Relaxed structures: Mg3InAlO6

One point defect at a time was put into Mg3InAlO6: O vacancy (site 6 of 6); Mg vacancy (site 3 of 3); Mg interstitial. The perfect cell has 33 atoms. Its lattice was held, and the atoms relaxed.

Mg3InAlO6 (R3m), relaxed in r2SCAN (VASP):
{"group": "R3m", "cell": {"a": 3.28, "c": 40.387}, "sites": [["Al", "3a", 0, 0, 0.8629], ["In", "3a", 0, 0, 0.9981], ["Mg", "3a", 0, 0, 0.1373], ["Mg", "3a", 0, 0, 0.2555], ["Mg", "3a", 0, 0, 0.7404], ["O", "3a", 0, 0, 0.0887], ["O", "3a", 0, 0, 0.1959], ["O", "3a", 0, 0, 0.3038], ["O", "3a", 0, 0, 0.6918], ["O", "3a", 0, 0, 0.8172], ["O", "3a", 0, 0, 0.9083]]}

A neutral O vacancy (site 6 of 6) in Mg3InAlO6 (R3m), 33-atom cell, relaxed in r2SCAN (VASP):
32
Lattice="4.9195 -2.8402 0 0 -5.6805 0 0 1.8935 -13.4623" pbc="T T T"
O 3.28 -5.68 -12.425
O 0 0 -12.425
Mg 3.279 -5.68 -10.477
Mg 1.64 -2.84 -10.476
Mg 0 0 -10.477
O 0.011 -3.78 -9.887
O 3.268 -3.78 -9.887
O 1.64 -0.96 -9.887
Mg 0.002 -3.785 -7.914
Mg 3.278 -3.785 -7.914
Mg 1.64 -0.95 -7.914
O 3.279 -5.68 -7.403
O 1.64 -2.842 -7.396
O 0.001 0.001 -7.403
O 4.916 -6.626 -5.572
O 3.283 -3.786 -5.572
O 1.64 -0.948 -5.572
Al 3.278 -5.68 -5.548
Al 1.64 -2.842 -5.545
Al 0.002 0.001 -5.548
O 3.274 -5.677 -3.716
O 1.64 -2.847 -3.715
O 0.006 0.003 -3.716
Mg 4.912 -6.623 -3.132
Mg 3.287 -3.783 -3.132
Mg 1.64 -0.955 -3.132
O 4.872 -6.6 -1.185
O 3.327 -3.76 -1.185
O 1.64 -1.001 -1.185
In 0.05 -5.651 -0.045
In 3.229 -5.651 -0.045
In 1.64 -2.898 -0.045

A neutral O vacancy (site 6 of 6) in Mg3InAlO6 (R3m), 33-atom cell, relaxed in PBEsol (VASP):
32
Lattice="4.9302 -2.8464 0 0 -5.6929 0 0 1.8976 -13.4967" pbc="T T T"
O 3.287 -5.693 -12.465
O 0 0 -12.465
Mg 3.287 -5.693 -10.508
Mg 1.643 -2.847 -10.523
Mg 0 0 -10.508
O 0.013 -3.788 -9.918
O 3.274 -3.788 -9.918
O 1.643 -0.964 -9.918
Mg 0.003 -3.793 -7.939
Mg 3.284 -3.793 -7.939
Mg 1.643 -0.953 -7.939
O 3.286 -5.692 -7.421
O 1.643 -2.848 -7.412
O 0.001 0.001 -7.421
O 4.927 -6.641 -5.582
Al 3.285 -5.692 -5.559
O 3.29 -3.795 -5.582
Al 1.643 -2.848 -5.557
O 1.643 -0.95 -5.582
Al 0.002 0.001 -5.559
O 3.281 -5.69 -3.72
O 1.643 -2.853 -3.719
O 0.006 0.003 -3.72
Mg 4.923 -6.638 -3.137
Mg 3.294 -3.792 -3.137
Mg 1.643 -0.956 -3.137
O 4.887 -6.617 -1.179
O 3.33 -3.77 -1.179
O 1.643 -0.999 -1.179
In 0.045 -5.667 -0.047
In 3.242 -5.667 -0.047
In 1.643 -2.898 -0.047

A neutral Mg vacancy (site 3 of 3) in Mg3InAlO6 (R3m), 33-atom cell, spin-polarized, relaxed in PBEsol (VASP):
32
Lattice="4.9302 -2.8464 0 0 -5.6929 0 0 1.8976 -13.4967" pbc="T T T"
O 3.275 -5.686 -12.496
O 1.655 -2.84 -12.496
O 0 -0.014 -12.496
Mg 3.243 -5.668 -10.52
Mg 1.687 -2.822 -10.52
Mg 0 -0.051 -10.52
O 0 -3.796 -10.248
O 3.287 -3.796 -9.932
O 1.643 -0.949 -9.932
Mg 3.287 -3.795 -7.967
Mg 1.643 -0.949 -7.967
O 3.168 -5.624 -7.342
O 1.763 -2.777 -7.342
O 0 -0.137 -7.343
Al 3.31 -5.706 -5.544
O 0 -3.795 -5.495
O 3.287 -3.795 -5.47
Al 1.62 -2.86 -5.544
O 1.644 -0.949 -5.47
Al 0 0.028 -5.546
O 3.288 -5.693 -3.676
O 1.642 -2.847 -3.676
O 0 0.001 -3.679
Mg 0 -3.796 -3.154
Mg 3.288 -3.794 -3.155
Mg 1.642 -0.948 -3.155
O 0 -3.802 -1.183
O 3.292 -3.792 -1.184
O 1.638 -0.946 -1.184
In 3.287 -5.693 -0.102
In 1.644 -2.847 -0.102
In 0 0 -0.065

A neutral Mg interstitial in Mg3InAlO6 (R3m), 33-atom cell, relaxed in r2SCAN (VASP):
34
Lattice="4.9195 -2.8402 0 0 -5.6805 0 0 1.8935 -13.4623" pbc="T T T"
O 3.328 -5.725 -12.229
O 1.625 -2.772 -12.224
O 0.111 0.068 -12.224
Mg 3.328 -3.758 -12.058
Mg 3.328 -5.81 -10.314
Mg 1.553 -2.736 -10.308
Mg 0.183 0.105 -10.308
O 3.328 -3.762 -9.984
O 0.047 -3.76 -9.691
O 1.69 -0.919 -9.691
Mg 3.328 -3.771 -7.987
Mg 0.038 -3.756 -7.784
Mg 1.699 -0.916 -7.784
O 3.328 -5.612 -7.399
O 1.722 -2.836 -7.419
O 0.014 0.004 -7.419
O 0.03 -3.755 -5.638
O 3.328 -3.781 -5.566
Al 1.704 -2.827 -5.599
O 1.706 -0.915 -5.638
Al 0.033 0.013 -5.599
Al 3.328 -5.641 -5.534
O 1.672 -2.809 -3.831
O 0.064 0.031 -3.831
O 3.328 -5.669 -3.675
Mg 0.154 -3.826 -3.173
Mg 3.328 -3.634 -3.207
Mg 1.582 -0.986 -3.173
O 0.458 -3.989 -1.302
O 3.328 -3.269 -1.331
O 1.279 -1.149 -1.302
In 3.328 -5.631 -1.127
In 0.045 -5.649 -0.014
In 1.691 -2.808 -0.014

A neutral Mg interstitial in Mg3InAlO6 (R3m), 33-atom cell, relaxed in PBEsol (VASP):
34
Lattice="4.9302 -2.8464 0 0 -5.6929 0 0 1.8976 -13.4967" pbc="T T T"
O 3.335 -5.735 -12.273
O 1.63 -2.777 -12.268
O 0.11 0.069 -12.268
Mg 3.335 -3.765 -12.092
Mg 3.335 -5.827 -10.347
Mg 1.553 -2.74 -10.34
Mg 0.187 0.106 -10.34
O 3.335 -3.771 -10.018
O 0.047 -3.768 -9.72
O 1.693 -0.922 -9.72
Mg 3.335 -3.78 -8.011
Mg 0.038 -3.765 -7.805
Mg 1.702 -0.919 -7.805
O 3.335 -5.625 -7.42
O 1.727 -2.843 -7.44
O 0.014 0.003 -7.44
O 0.032 -3.765 -5.651
O 1.708 -0.919 -5.651
O 3.335 -3.789 -5.578
Al 1.707 -2.834 -5.61
Al 0.033 0.012 -5.61
Al 3.335 -5.654 -5.55
O 1.675 -2.817 -3.833
O 0.065 0.03 -3.833
O 3.335 -5.683 -3.687
Mg 0.149 -3.833 -3.175
Mg 3.335 -3.648 -3.21
Mg 1.591 -0.987 -3.175
O 0.442 -3.986 -1.289
O 3.335 -3.287 -1.32
O 1.298 -1.139 -1.289
In 3.335 -5.641 -1.131
In 0.045 -5.659 -0.013
In 1.695 -2.813 -0.013
